Orthorhombic Hg6SeSTe4 from first principles

This crystal was built from Zn3STe2 (I-4m2; itself made from ZnTe by substitution) by replacing 50% of the S by Se in an ordered pattern, then replacing Zn by Hg.

r2SCAN: meta-GGA DFT (VASP), gave the structure
PBE: plane-wave DFT (VASP), relaxed for itself
PET-MAD-S 1.6+D3(BJ): machine-learned potential, relaxed for itself

Computing times, on virtual CPUs of a shared server
Method | k-points | One run
r2SCAN (VASP) | 4×4×4 | not given
r2SCAN (GPAW) | 4×4×4 | 8.5 min on 8 CPUs
PBE (VASP) | 4×4×4 | not given
MS2 (VASP) | 4×4×4 | not given
PET-MAD-S 1.6+D3(BJ) | n/a | under 1 s on 1 CPU
One run is the wall time to compute the 12-atom cell from scratch, at fixed geometry with those k-points, plus any analysis of its bands, orbitals and charges, which differs between methods.

The formation energy's elemental references include the S8 molecule.

Orthorhombic, C222 (No. 21), with a = 6.426 Å, b = 19.112 Å, c = 6.428 Å
Se 2d (0, 0, 1/2)
S 2b (0, 1/2, 0)
Hg 8l (0.245, 0.5738, 0.242), 4k (1/4, 1/4, 0.255)
Te 4h (0, 0.3393, 1/2), 4g (0, 0.1626, 0)

Formation energy (eV/atom): r2SCAN gives −0.186, PBE gives −0.150, PET-MAD-S 1.6+D3(BJ) gives −0.197
Volume per atom (Å³): r2SCAN gives 32.89, PBE gives 34.08, PET-MAD-S 1.6+D3(BJ) gives 32.27
Bulk modulus (GPa): PET-MAD-S 1.6+D3(BJ) gives 44

It has no band gap in r2SCAN. In GPAW, r2SCAN gives a formation energy of −0.227 eV/atom.

At 0 K, PET-MAD-S 1.6+D3(BJ) finds no imaginary vibration in a supercell of 48 atoms.